Relaxed structures: Zr3Fe2Rh

In Zr3Fe2Rh, every Rh atom was replaced by Co or Cu. Each began in the structure of Zr3Fe2Rh, and the atoms and the lattice relaxed within its symmetry.

Zr3Fe2Rh (P4/mmm), spin-polarized, relaxed in LDA (GPAW):
{"group": "P4/mmm", "cell": {"a": 3.13, "c": 9.494}, "sites": [["Fe", "2h", 0.5, 0.5, 0.1653], ["Rh", "1d", 0.5, 0.5, 0.5], ["Zr", "1a", 0, 0, 0], ["Zr", "2g", 0, 0, 0.3229]]}
